Relaxed structures: Ga3AlP2As2

In Ga3AlP2As2, one P atom in 8 was replaced by O, Ge or Te. All runs used one cell of 32 atoms, in which the atoms and the lattice relaxed.

O substituting for P in Ga3AlP2As2 (Cmm2), 1 in 8, spin-polarized, relaxed in r2SCAN:
32
Lattice="0.0505 7.768 -5.5131 -0.0505 7.768 5.5131 7.8418 0 5.4416" pbc="T T T"
Ga 0.049 7.768 -2.727
Al 4.14 7.768 -2.473
P 2.006 7.768 -1.414
O 5.385 7.768 -1.151
Ga 5.837 6.016 -0.202
Ga 5.837 9.52 -0.202
Ga 1.969 5.821 -0.085
Ga 1.969 9.715 -0.085
As 3.942 5.846 1.313
As 3.942 9.691 1.313
As 0.017 5.819 1.36
As 0.017 9.717 1.36
Ga 3.933 3.885 2.736
Al 7.85 3.9 2.702
Al 7.85 11.636 2.702
Ga 3.933 11.651 2.736
Ga 0.051 7.768 2.811
Al 3.961 7.768 2.775
P 5.885 3.812 4.06
P 1.959 3.901 4.087
P 2.019 7.768 4.112
P 5.932 7.768 4.073
P 1.959 11.635 4.087
P 5.885 11.724 4.06
Ga 5.872 5.796 5.428
Ga 5.872 9.74 5.428
Ga 1.96 5.85 5.474
Ga 1.96 9.686 5.474
As 7.796 1.899 6.729
As 7.796 13.638 6.729
As 3.942 5.899 6.928
As 3.942 9.638 6.928

O substituting for P in Ga3AlP2As2 (Cmm2), 1 in 8, spin-polarized, relaxed in PBEsol:
32
Lattice="0.038 7.7706 -5.5016 -0.038 7.7706 5.5016 7.8224 0 5.4479" pbc="T T T"
Ga 0.047 7.771 -2.721
Al 4.143 7.771 -2.466
P 2.006 7.771 -1.407
O 5.463 7.771 -1.2
Ga 5.83 6.015 -0.207
Ga 5.83 9.526 -0.207
Ga 1.96 5.83 -0.077
Ga 1.96 9.712 -0.077
As 3.935 5.85 1.314
As 3.935 9.691 1.314
As 0.002 5.819 1.368
As 0.002 9.722 1.368
Ga 3.924 3.887 2.737
Al 7.823 3.908 2.728
Al 7.823 11.633 2.728
Ga 3.924 11.654 2.737
Ga 0.036 7.771 2.806
Al 3.94 7.771 2.781
P 5.864 3.822 4.073
P 1.96 3.9 4.091
P 1.99 7.771 4.12
P 5.913 7.771 4.081
P 1.96 11.641 4.091
P 5.864 11.719 4.073
Ga 5.849 5.8 5.424
Ga 5.849 9.741 5.424
Ga 1.958 5.846 5.472
Ga 1.958 9.696 5.472
As 7.774 1.905 6.741
As 7.774 13.637 6.741
As 3.932 5.903 6.922
As 3.932 9.639 6.922

Ge substituting for P in Ga3AlP2As2 (Cmm2), 1 in 8, relaxed in r2SCAN:
32
Lattice="0.0004 7.8962 -5.575 -0.0004 7.8962 5.575 7.8887 0 5.5744" pbc="T T T"
Al 3.879 7.896 -2.763
Al 0.001 3.942 -2.727
Al 0.001 11.85 -2.727
P 1.937 7.896 -1.392
Ga 1.981 5.917 -0.052
Ga 1.981 9.875 -0.052
As 0.006 1.989 1.403
As 3.936 1.98 1.386
As 0.014 5.917 1.39
As 3.946 5.913 1.401
As 0.014 9.875 1.39
As 3.946 9.879 1.401
As 0.006 13.803 1.403
As 3.936 13.813 1.386
Ga 3.945 3.945 2.841
Ga 0.031 7.896 2.83
Al 3.96 7.896 2.831
Ga 7.87 7.896 2.822
Ga 3.945 11.847 2.841
P 1.975 3.947 4.18
P 5.915 3.977 4.191
P 1.998 7.896 4.179
P 5.918 7.896 4.182
P 1.975 11.845 4.18
P 5.915 11.815 4.191
Ga 5.919 2.003 5.524
Ga 1.966 5.919 5.519
Ga 5.922 5.94 5.533
Ga 1.966 9.874 5.519
Ga 5.922 9.852 5.533
Ga 5.919 13.789 5.524
Ge 5.909 7.896 9.748

Ge substituting for P in Ga3AlP2As2 (Cmm2), 1 in 8, relaxed in PBEsol:
32
Lattice="0.0006 7.8799 -5.5653 -0.0006 7.8799 5.5653 7.8777 0 5.5645" pbc="T T T"
Al 3.87 7.88 -2.753
Al 0 3.933 -2.718
Al 0 11.827 -2.718
P 1.928 7.88 -1.389
Ga 1.979 5.905 -0.054
Ga 1.979 9.855 -0.054
As 0.005 1.985 1.398
As 3.93 1.976 1.382
As 0.015 5.906 1.386
As 3.941 5.9 1.396
As 0.015 9.853 1.386
As 3.941 9.86 1.396
As 0.005 13.775 1.398
As 3.93 13.784 1.382
Ga 3.939 3.937 2.837
Ga 0.035 7.88 2.827
Al 3.956 7.88 2.829
Ga 7.858 7.88 2.817
Ga 3.939 11.823 2.837
P 1.974 3.939 4.174
P 5.903 3.971 4.185
P 1.995 7.88 4.173
P 5.912 7.88 4.175
P 1.974 11.82 4.174
P 5.903 11.789 4.185
Ga 5.911 2.001 5.514
Ga 1.963 5.906 5.508
Ga 5.914 5.929 5.523
Ga 5.914 9.83 5.523
Ga 1.963 9.854 5.508
Ga 5.911 13.758 5.514
Ge 5.903 7.88 9.729

Te substituting for P in Ga3AlP2As2 (Cmm2), 1 in 8, relaxed in r2SCAN:
32
Lattice="-0.0043 7.9949 -5.5835 0.0043 7.9949 5.5835 7.9225 0 5.5896" pbc="T T T"
Al 3.742 7.995 -2.876
Al 0.014 3.993 -2.72
Al 0.014 11.997 -2.72
P 1.976 3.996 -1.39
P 1.924 7.995 -1.38
Te 5.944 7.995 -1.376
P 1.976 11.994 -1.39
Ga 1.983 5.978 -0.08
Ga 1.983 10.012 -0.08
As 0.036 2.022 1.432
As 3.945 2.019 1.38
As 0.013 5.953 1.372
As 3.922 5.989 1.433
As 0.013 10.036 1.372
As 3.922 10.001 1.433
As 0.036 13.968 1.432
As 3.945 13.971 1.38
Ga 0.249 7.995 2.662
Al 3.989 7.995 2.849
Ga 7.893 7.995 2.839
Ga 3.94 3.993 2.851
Ga 3.94 11.997 2.851
P 5.937 4.058 4.182
P 2.033 7.995 4.205
P 5.942 7.995 4.193
P 5.937 11.931 4.182
Ga 1.983 5.979 5.506
Ga 5.942 6.03 5.528
Ga 1.983 10.01 5.506
Ga 5.942 9.96 5.528
Ga 5.943 2.254 5.695
Ga 5.943 13.736 5.695

Te substituting for P in Ga3AlP2As2 (Cmm2), 1 in 8, relaxed in PBEsol:
32
Lattice="-0.0002 7.9452 -5.5897 0.0002 7.9452 5.5897 7.9314 0 5.5899" pbc="T T T"
Al 3.745 7.945 -2.879
Al 0.014 3.97 -2.716
Al 0.014 11.921 -2.716
P 1.924 7.945 -1.384
Ga 1.984 5.94 -0.077
Ga 1.984 9.951 -0.077
As 0.039 2.005 1.428
As 3.954 2.013 1.373
As 0.011 5.915 1.367
As 3.926 5.95 1.426
As 3.926 9.94 1.426
As 0.011 9.975 1.367
As 0.039 13.886 1.428
As 3.954 13.877 1.373
Ga 0.245 7.945 2.672
Ga 7.903 7.945 2.844
Ga 3.945 3.969 2.859
Al 3.993 7.945 2.856
Ga 3.945 11.921 2.859
Te 5.958 0 4.199
P 1.985 3.974 4.191
P 5.941 4.032 4.177
P 2.034 7.945 4.207
P 5.952 7.945 4.19
P 1.985 11.916 4.191
P 5.941 11.858 4.177
Ga 1.984 5.941 5.516
Ga 5.947 5.992 5.531
Ga 1.984 9.949 5.516
Ga 5.947 9.899 5.531
Ga 5.947 2.235 5.7
Ga 5.947 13.655 5.7
